Relaxed structures: Sc4CoCu2Ga

In Sc4CoCu2Ga, every Cu atom was replaced by Ag or Au. Each began in the structure of Sc4CoCu2Ga, and the atoms and the lattice relaxed within its symmetry.

Sc4CoCu2Ga (R-3m), relaxed in r2SCAN+rVV10:
{"group": "R-3m", "cell": {"a": 4.553, "c": 22.286}, "sites": [["Co", "3a", 0, 0, 0], ["Cu", "6c", 0, 0, 0.2472], ["Ga", "3b", 0, 0, 0.5], ["Sc", "6c", 0, 0, 0.1186], ["Sc", "6c", 0, 0, 0.37]]}

Sc4CoAg2Ga (R-3m), relaxed in PBEsol:
{"group": "R-3m", "cell": {"a": 4.672, "c": 22.688}, "sites": [["Ag", "6c", 0, 0, 0.2447], ["Co", "3a", 0, 0, 0], ["Ga", "3b", 0, 0, 0.5], ["Sc", "6c", 0, 0, 0.1171], ["Sc", "6c", 0, 0, 0.3695]]}

Sc4CoAg2Ga (R-3m), relaxed in r2SCAN+rVV10:
{"group": "R-3m", "cell": {"a": 4.695, "c": 22.839}, "sites": [["Ag", "6c", 0, 0, 0.2462], ["Co", "3a", 0, 0, 0], ["Ga", "3b", 0, 0, 0.5], ["Sc", "6c", 0, 0, 0.1178], ["Sc", "6c", 0, 0, 0.3698]]}

Sc4CoAg2Ga (R-3m), relaxed in HSE06:
{"group": "R-3m", "cell": {"a": 4.725, "c": 23.017}, "sites": [["Ag", "6c", 0, 0, 0.2471], ["Co", "3a", 0, 0, 0], ["Ga", "3b", 0, 0, 0.5], ["Sc", "6c", 0, 0, 0.1177], ["Sc", "6c", 0, 0, 0.3699]]}

Sc4CoAu2Ga (R-3m), relaxed in PBEsol:
{"group": "R-3m", "cell": {"a": 4.664, "c": 22.621}, "sites": [["Au", "6c", 0, 0, 0.2443], ["Co", "3a", 0, 0, 0], ["Ga", "3b", 0, 0, 0.5], ["Sc", "6c", 0, 0, 0.1176], ["Sc", "6c", 0, 0, 0.3696]]}

Sc4CoAu2Ga (R-3m), relaxed in r2SCAN+rVV10:
{"group": "R-3m", "cell": {"a": 4.684, "c": 22.743}, "sites": [["Au", "6c", 0, 0, 0.2459], ["Co", "3a", 0, 0, 0], ["Ga", "3b", 0, 0, 0.5], ["Sc", "6c", 0, 0, 0.1185], ["Sc", "6c", 0, 0, 0.3702]]}

Sc4CoAu2Ga (R-3m), relaxed in HSE06:
{"group": "R-3m", "cell": {"a": 4.709, "c": 22.882}, "sites": [["Au", "6c", 0, 0, 0.2466], ["Co", "3a", 0, 0, 0], ["Ga", "3b", 0, 0, 0.5], ["Sc", "6c", 0, 0, 0.1185], ["Sc", "6c", 0, 0, 0.3705]]}

Sc4CoAg2Ga (R-3m), held on the lattice of Sc4CoCu2Ga, relaxed in r2SCAN:
{"group": "R-3m", "cell": {"a": 4.569, "c": 22.362}, "sites": [["Ag", "6c", 0, 0, 0.2456], ["Co", "3a", 0, 0, 0], ["Ga", "3b", 0, 0, 0.5], ["Sc", "6c", 0, 0, 0.1182], ["Sc", "6c", 0, 0, 0.3698]]}

Sc4CoAg2Ga (R-3m), held on the lattice of Sc4CoCu2Ga, relaxed in PBEsol:
{"group": "R-3m", "cell": {"a": 4.531, "c": 22.149}, "sites": [["Ag", "6c", 0, 0, 0.2443], ["Co", "3a", 0, 0, 0], ["Ga", "3b", 0, 0, 0.5], ["Sc", "6c", 0, 0, 0.1176], ["Sc", "6c", 0, 0, 0.3695]]}

Sc4CoAg2Ga (R-3m), held on the lattice of Sc4CoCu2Ga, relaxed in r2SCAN+rVV10:
{"group": "R-3m", "cell": {"a": 4.553, "c": 22.286}, "sites": [["Ag", "6c", 0, 0, 0.2456], ["Co", "3a", 0, 0, 0], ["Ga", "3b", 0, 0, 0.5], ["Sc", "6c", 0, 0, 0.1182], ["Sc", "6c", 0, 0, 0.3698]]}

Sc4CoAg2Ga (R-3m), held on the lattice of Sc4CoCu2Ga, relaxed in HSE06:
{"group": "R-3m", "cell": {"a": 4.588, "c": 22.487}, "sites": [["Ag", "6c", 0, 0, 0.2462], ["Co", "3a", 0, 0, 0], ["Ga", "3b", 0, 0, 0.5], ["Sc", "6c", 0, 0, 0.1182], ["Sc", "6c", 0, 0, 0.3699]]}
